ZrSn2SiO8 (P3m1)

This crystal was derived from GeSi3O8 (P3m1; itself made from SiO2 by substitution) by replacing Ge by Ti, then replacing 66.7% of the Si by Sn in an ordered pattern, then replacing Ti by Zr.

Structure relaxed by PBEsol in a DFT program. Also run on that structure: r2SCAN. Relaxed separately: the machine-learned potential SevenNet-0.

Computing times, on virtual CPUs of a shared Intel Xeon (Granite Rapids) server
Method | k-points | One run
PBEsol | 5×5×3 | 64 s on 1 CPU
r2SCAN | 5×5×3 | 48 s on 1 CPU
SevenNet-0 | n/a | under 1 s on 1 CPU
One run is the wall time to compute the 12-atom cell from scratch, at fixed geometry with those k-points, plus any analysis of its bands, orbitals and charges, which differs between methods.

A machine-learned potential finds that this structure, once disturbed, distorts and gains at least 50 meV per atom. In PBEsol, the conduction edge lies off the points of symmetry and was only roughly located, which at times puts the electron mass 10% or more off. In PBEsol, the valence edge lies off the points of symmetry and was only roughly located, which at times puts the hole mass 10% or more off.

Property | Method and value
Band gap (eV) | PBEsol gives 2.94, r2SCAN gives 3.60
Formation energy (eV/atom) | PBEsol gives −2.087, SevenNet-0 gives −2.102
Volume per atom (Å³) | PBEsol gives 25.74, SevenNet-0 gives 26.47
Harmonic-mean electron mass (m_e) | PBEsol gives 0.742, r2SCAN gives 0.772
Harmonic-mean hole mass (m_e) | PBEsol gives 3.41, r2SCAN gives 3.44

In PBEsol the gap is direct; the valence edge is mainly O p; the conduction edge is mainly Sn s and O s.

At 0 K, SevenNet-0 finds it unstable, with imaginary vibration at the zone centre (down to 135i cm⁻¹).

The crystal is trigonal (P3m1). Its primitive cell in POSCAR format:
ZrSn2SiO8
1.0
5.9417 0 0
-2.9709 5.1457 0
0 0 10.1043
O Sn Si Zr
8 2 1 1
Direct
0.3643 0.1821 0.0111
0.8341 0.6681 0.4907
0.8341 0.1659 0.4907
0.8179 0.1821 0.0111
0 0 0.7689
0.6667 0.3333 0.2216
0.3319 0.1659 0.4907
0.8179 0.6357 0.0111
0 0 0.9588
0.6667 0.3333 0.4103
0.6667 0.3333 0.0612
0 0 0.5742